Relaxed structures: ZrSSe

The amount of As in ZrSSe was varied, by putting it in place of one Se atom (site 4 of 4) in cells of 36 and 12 atoms. In each cell the atoms and the lattice relaxed.

ZrSSe (P3m1), relaxed in HSE06+D3(BJ) (VASP):
{"group": "P3m1", "cell": {"a": 3.672, "c": 23.149}, "sites": [["S", "1a", 0, 0, 0.0604], ["S", "1b", "1/3", "2/3", 0.4375], ["S", "1b", "1/3", "2/3", 0.6875], ["S", "1b", "1/3", "2/3", 0.9377], ["Se", "1a", 0, 0, 0.3179], ["Se", "1a", 0, 0, 0.5677], ["Se", "1a", 0, 0, 0.8176], ["Se", "1b", "1/3", "2/3", 0.1801], ["Zr", "1c", "2/3", "1/3", 0.249], ["Zr", "1c", "2/3", "1/3", 0.4978], ["Zr", "1c", "2/3", "1/3", 0.7478], ["Zr", "1c", "2/3", "1/3", 0.999]]}

As substituting for Se (site 4 of 4) in ZrSSe (P3m1), 8.33% As, relaxed in r2SCAN+D3(BJ) (our DFT code):
{"group": "P31m", "cell": {"a": 6.447, "c": 23.902}, "sites": [["As", "1a", 0, 0, 0.1815], ["S", "1a", 0, 0, 0.4387], ["S", "1a", 0, 0, 0.6898], ["S", "1a", 0, 0, 0.941], ["S", "2b", "1/3", "2/3", 0.4388], ["S", "2b", "1/3", "2/3", 0.6898], ["S", "2b", "1/3", "2/3", 0.9411], ["S", "3c", 0, 0.6676, 0.0596], ["Se", "2b", "1/3", "2/3", 0.1815], ["Se", "3c", 0, 0.6654, 0.3156], ["Se", "3c", 0, 0.6666, 0.5646], ["Se", "3c", 0, 0.6666, 0.8157], ["Zr", "3c", 0, 0.3299, 0.2482], ["Zr", "3c", 0, 0.3333, 0.4968], ["Zr", "3c", 0, 0.3333, 0.748], ["Zr", "3c", 0, 0.3333, 0.0003]]}

As substituting for Se (site 4 of 4) in ZrSSe (P3m1), 8.33% As, relaxed in rVV10 (our DFT code):
{"group": "P31m", "cell": {"a": 6.502, "c": 23.96}, "sites": [["As", "1a", 0, 0, 0.8202], ["S", "1a", 0, 0, 0.0603], ["S", "1a", 0, 0, 0.3108], ["S", "1a", 0, 0, 0.5616], ["S", "2b", "1/3", "2/3", 0.0602], ["S", "2b", "1/3", "2/3", 0.3108], ["S", "2b", "1/3", "2/3", 0.5615], ["S", "3c", 0, 0.3322, 0.9402], ["Se", "2b", "1/3", "2/3", 0.8198], ["Se", "3c", 0, 0.3333, 0.4339], ["Se", "3c", 0, 0.3334, 0.1831], ["Se", "3c", 0, 0.3352, 0.683], ["Zr", "3c", 0, 0.6666, 0.0002], ["Zr", "3c", 0, 0.6667, 0.2522], ["Zr", "3c", 0, 0.6667, 0.503], ["Zr", "3c", 0, 0.6704, 0.7518]]}

As substituting for Se (site 4 of 4) in ZrSSe (P3m1), 8.33% As, relaxed in HSE06+D3(BJ) (VASP):
{"group": "P31m", "cell": {"a": 6.337, "c": 23.074}, "sites": [["As", "1a", 0, 0, 0.1781], ["S", "1a", 0, 0, 0.4362], ["S", "1a", 0, 0, 0.6872], ["S", "1a", 0, 0, 0.9383], ["S", "2b", "1/3", "2/3", 0.4363], ["S", "2b", "1/3", "2/3", 0.6872], ["S", "2b", "1/3", "2/3", 0.9385], ["S", "3c", 0, 0.6682, 0.0622], ["Se", "2b", "1/3", "2/3", 0.1787], ["Se", "3c", 0, 0.6648, 0.3182], ["Se", "3c", 0, 0.6666, 0.5674], ["Se", "3c", 0, 0.6667, 0.8184], ["Zr", "3c", 0, 0.3298, 0.2481], ["Zr", "3c", 0, 0.3333, 0.497], ["Zr", "3c", 0, "1/3", 0.748], ["Zr", "3c", 0, 0.3334, 0.0003]]}

As substituting for Se (site 4 of 4) in ZrSSe (P3m1), 25% As, spin-polarized, relaxed in r2SCAN+D3(BJ) (our DFT code):
12
Lattice="3.6923 0 0 -1.8462 -3.1977 0 0 0 -24.1372" pbc="T T T"
Zr 1.846 -1.066 -24.115
S 0 -2.132 -22.685
Se 0 0 -19.686
Zr 1.846 -1.066 -18.056
S 0 -2.132 -16.65
Se 0 0 -13.652
Zr 1.846 -1.066 -12.023
S 0 -2.132 -10.617
Se 0 0 -7.656
Zr 1.846 -1.066 -6.036
As 0 -2.132 -4.303
S 0 0 -1.414

As substituting for Se (site 4 of 4) in ZrSSe (P3m1), 25% As, spin-polarized, relaxed in rVV10 (our DFT code):
12
Lattice="3.7252 0 0 -1.8626 -3.2261 0 0 0 -24.1981" pbc="T T T"
Zr 1.863 -1.075 -24.159
S 0 -2.151 -22.71
Se 0 0 -19.761
Zr 1.863 -1.075 -18.094
S 0 -2.151 -16.674
Se 0 0 -13.723
Zr 1.863 -1.075 -12.057
S 0 -2.151 -10.636
Se 0 0 -7.712
Zr 1.863 -1.075 -6.06
As 0 -2.151 -4.285
S 0 0 -1.417

As substituting for Se (site 4 of 4) in ZrSSe (P3m1), 25% As, spin-polarized, relaxed in HSE06+D3(BJ) (VASP):
12
Lattice="3.6292 0 0 -1.8146 -3.143 0 0 0 -23.2795" pbc="T T T"
Zr 1.815 -1.048 -23.255
S 0 -2.095 -21.816
Se 0 0 -19.052
Zr 1.815 -1.048 -17.419
S 0 -2.095 -16.001
Se 0 0 -13.239
Zr 1.815 -1.048 -11.606
S 0 -2.095 -10.188
Se 0 0 -7.437
Zr 1.815 -1.048 -5.823
As 0 -2.095 -4.057
S 0 0 -1.424
